Relaxed structures: Ca3SnO

In Ca3SnO, every Ca atom was replaced by Mg or Sr. Each began in the structure of Ca3SnO, and the atoms and the lattice relaxed within its symmetry.

Mg3SnO (Pm-3m), relaxed in PBE (Quantum ESPRESSO):
{"group": "Pm-3m", "cell": {"a": 4.39}, "sites": [["Mg", "3c", 0, 0.5, 0.5], ["O", "1b", 0.5, 0.5, 0.5], ["Sn", "1a", 0, 0, 0]]}

Sr3SnO (Pm-3m), held on the lattice of Ca3SnO, relaxed in PBE (Quantum ESPRESSO):
{"group": "Pm-3m", "cell": {"a": 4.842}, "sites": [["O", "1b", 0.5, 0.5, 0.5], ["Sn", "1a", 0, 0, 0], ["Sr", "3c", 0, 0.5, 0.5]]}
